Relaxed structures: MgRuAs

Films of MgRuAs with (10-10) faces were cut to different thicknesses. Each has the bulk's composition, and bare surfaces. Indices refer to the conventional cell of the ordered crystal (P-62m). The in-plane lattice was held at the bulk's, and all atoms relaxed.

MgRuAs (P-62m), relaxed in r2SCAN+SOC:
{"group": "P-62m", "cell": {"a": 6.704, "c": 3.603}, "sites": [["As", "1a", 0, 0, 0], ["As", "2d", "1/3", "2/3", 0.5], ["Mg", "3f", 0, 0.4019, 0], ["Ru", "3g", 0, 0.7493, 0.5]]}

The (10-10) surface of MgRuAs (P-62m), 5.8 Å film, relaxed in r2SCAN:
9
Lattice="3.5982 0 0 0 6.7059 0 0 0 17.6506" pbc="T T F"
Mg 0 1.995 6.579
As 1.799 6.616 6.78
Ru 1.799 4.254 7.436
Ru 1.799 1.644 8.825
As 0 3.384 8.825
Mg 0 6.124 8.825
Ru 1.799 4.254 10.214
As 1.799 6.616 10.871
Mg 0 1.995 11.071

The (10-10) surface of MgRuAs (P-62m), 5.8 Å film, relaxed in PBEsol:
9
Lattice="3.5935 0 0 0 6.6711 0 0 0 17.6506" pbc="T T F"
Mg 0 2.03 6.531
As 1.797 6.578 6.797
Ru 1.797 4.222 7.44
Ru 1.797 1.616 8.825
As 0 3.342 8.825
Mg 0 6.072 8.825
Ru 1.797 4.222 10.211
As 1.797 6.578 10.853
Mg 0 2.03 11.12

The (10-10) surface of MgRuAs (P-62m), 5.8 Å film, relaxed in r2SCAN+SOC:
9
Lattice="3.6023 0 0 0 6.704 0 0 0 17.6506" pbc="T T F"
Mg 0 1.993 6.58
As 1.801 6.615 6.782
Ru 1.801 4.251 7.436
Ru 1.801 1.644 8.825
As 0 3.384 8.825
Mg 0 6.124 8.825
Ru 1.801 4.251 10.215
As 1.801 6.615 10.868
Mg 0 1.993 11.071

The (10-10) surface of MgRuAs (P-62m), 11.6 Å film, relaxed in r2SCAN:
18
Lattice="3.5982 0 0 0 6.7059 0 0 0 23.428" pbc="T T F"
Mg 0 1.98 6.566
As 1.799 6.626 6.714
Ru 1.799 4.251 7.445
Mg 0 6.109 8.709
As 0 3.376 8.806
Ru 1.799 1.659 8.853
Ru 1.799 4.181 10.311
As 1.799 6.698 10.739
Mg 0 2.002 11.135
Mg 0 5.355 12.293
As 1.799 3.345 12.689
Ru 1.799 0.828 13.117
As 0 0.023 14.622
Ru 1.799 5.012 14.575
Mg 0 2.756 14.719
Ru 1.799 0.898 15.983
As 1.799 3.273 16.714
Mg 0 5.333 16.862

The (10-10) surface of MgRuAs (P-62m), 11.6 Å film, relaxed in PBEsol:
18
Lattice="3.5935 0 0 0 6.6711 0 0 0 23.428" pbc="T T F"
Mg 0 2.016 6.54
As 1.797 6.592 6.735
Ru 1.797 4.226 7.471
Mg 0 6.072 8.721
As 0 3.347 8.825
Ru 1.797 1.642 8.859
Ru 1.797 4.156 10.326
As 1.797 6.658 10.739
Mg 0 1.983 11.144
Mg 0 5.318 12.284
As 1.797 3.322 12.689
Ru 1.797 0.82 13.102
As 0 0.011 14.603
Ru 1.797 4.978 14.569
Mg 0 2.737 14.707
Ru 1.797 0.891 15.957
As 1.797 3.256 16.693
Mg 0 5.351 16.888

The (10-10) surface of MgRuAs (P-62m), 11.6 Å film, relaxed in r2SCAN+SOC:
18
Lattice="3.6023 0 0 0 6.704 0 0 0 23.428" pbc="T T F"
Mg 0 1.979 6.566
As 1.801 6.625 6.718
Ru 1.801 4.249 7.445
Mg 0 6.107 8.71
As 0 3.375 8.807
Ru 1.801 1.658 8.852
Ru 1.801 4.18 10.311
As 1.801 6.696 10.739
Mg 0 2.001 11.136
Mg 0 5.353 12.292
As 1.801 3.344 12.689
Ru 1.801 0.828 13.117
As 0 0.023 14.621
Ru 1.801 5.01 14.576
Mg 0 2.755 14.718
Ru 1.801 0.897 15.983
As 1.801 3.273 16.71
Mg 0 5.331 16.862

The (10-10) surface of MgRuAs (P-62m), 17.3 Å film, relaxed in r2SCAN:
27
Lattice="3.5982 0 0 0 6.7059 0 0 0 29.2055" pbc="T T F"
Mg 0 1.973 6.553
As 1.799 6.624 6.697
Ru 1.799 4.25 7.426
Mg 0 6.106 8.697
Ru 1.799 1.655 8.845
As 0 3.372 8.788
Ru 1.799 4.187 10.282
As 1.799 6.693 10.729
Mg 0 2.007 11.124
Mg 0 5.359 12.273
As 1.799 3.361 12.671
Ru 1.799 0.841 13.139
As 0 0.006 14.603
Mg 0 2.696 14.603
Ru 1.799 5.031 14.603
Ru 1.799 0.841 16.066
As 1.799 3.361 16.535
Mg 0 5.359 16.932
Mg 0 2.007 18.081
As 1.799 6.693 18.476
Ru 1.799 4.187 18.924
Ru 1.799 1.655 20.36
As 0 3.372 20.417
Mg 0 6.106 20.509
Ru 1.799 4.25 21.779
As 1.799 6.624 22.508
Mg 0 1.973 22.652

The (10-10) surface of MgRuAs (P-62m), 17.3 Å film, relaxed in PBEsol:
27
Lattice="3.5935 0 0 0 6.6711 0 0 0 29.2055" pbc="T T F"
Mg 0 2.008 6.544
As 1.797 6.59 6.731
Ru 1.797 4.227 7.467
Mg 0 6.073 8.724
As 0 3.345 8.821
Ru 1.797 1.642 8.868
Ru 1.797 4.163 10.311
As 1.797 6.656 10.746
Mg 0 1.989 11.147
Mg 0 5.325 12.279
As 1.797 3.338 12.683
Ru 1.797 0.834 13.146
As 0 0.002 14.603
Mg 0 2.684 14.603
Ru 1.797 4.999 14.603
Ru 1.797 0.834 16.06
As 1.797 3.338 16.523
Mg 0 5.325 16.927
Mg 0 1.989 18.058
As 1.797 6.656 18.46
Ru 1.797 4.163 18.894
Ru 1.797 1.642 20.338
As 0 3.345 20.385
Mg 0 6.073 20.481
Ru 1.797 4.227 21.739
As 1.797 6.59 22.474
Mg 0 2.008 22.661

The (10-10) surface of MgRuAs (P-62m), 17.3 Å film, relaxed in r2SCAN+SOC:
27
Lattice="3.6023 0 0 0 6.704 0 0 0 29.2055" pbc="T T F"
Mg 0 1.972 6.555
As 1.801 6.623 6.704
Ru 1.801 4.248 7.428
Mg 0 6.105 8.701
Ru 1.801 1.655 8.844
As 0 3.371 8.79
Ru 1.801 4.185 10.284
As 1.801 6.692 10.73
Mg 0 2.005 11.125
Mg 0 5.357 12.272
As 1.801 3.359 12.671
Ru 1.801 0.841 13.14
As 0 0.006 14.603
Mg 0 2.696 14.603
Ru 1.801 5.029 14.603
Ru 1.801 0.841 16.065
As 1.801 3.359 16.534
Mg 0 5.357 16.934
Mg 0 2.005 18.08
As 1.801 6.692 18.475
Ru 1.801 4.185 18.922
Ru 1.801 1.655 20.361
As 0 3.371 20.416
Mg 0 6.105 20.505
Ru 1.801 4.248 21.777
As 1.801 6.623 22.502
Mg 0 1.972 22.651
